ZrWGe2 (Immm)

This crystal was built from ZrTiGe2 (Pmm2; itself made from TiSi by substitution) by replacing Ti by Ta, then replacing Ta by W.

We optimised the atoms and lattice with plane-wave PBE in VASP, keeping the symmetry. For comparison we relaxed it with the machine-learned potential PET-OMat-S.

Computing times, on virtual CPUs of a shared server
Method | k-points | One run
PBE (VASP) | 11×11×11 | not given
r2SCAN (GPAW) | 11×11×11 | 5.3 min on 8 CPUs
PET-OMat-S | n/a | under 1 s on 1 CPU
One run is the wall time to compute the 4-atom cell from scratch, at fixed geometry with those k-points, plus any analysis of its bands, orbitals and charges, which differs between methods.

A machine-learned potential finds that this structure, once disturbed, distorts and gains at least 55 meV per atom. The density of states is a broadened average over interpolated bands, and can be 20% or more from the value at the Fermi level itself. The Fermi velocity is from interpolated bands, which at times puts it 10 to 20% too low.

The crystal is orthorhombic, Immm (No. 71), with a = 3.566 Å, b = 4.951 Å, c = 7.981 Å. Its sites are W 2c (0, 0, 1/2); Ge 4j (0, 1/2, 0.240); Zr 2a (0, 0, 0).

Formation energy (eV/atom): PBE gives −0.064, PET-OMat-S gives −0.063
Volume per atom (Å³): PBE gives 17.61, PET-OMat-S gives 17.72
Density of states at E_F (states/eV per atom): PBE gives 0.52
Mean Fermi velocity (10⁵ m/s): PBE gives 5.8

It has no band gap in PBE, and the states at the Fermi level are mainly W d and Zr d.

At 0 K, PET-OMat-S finds it unstable, with imaginary vibration at the zone centre (down to 77i cm⁻¹).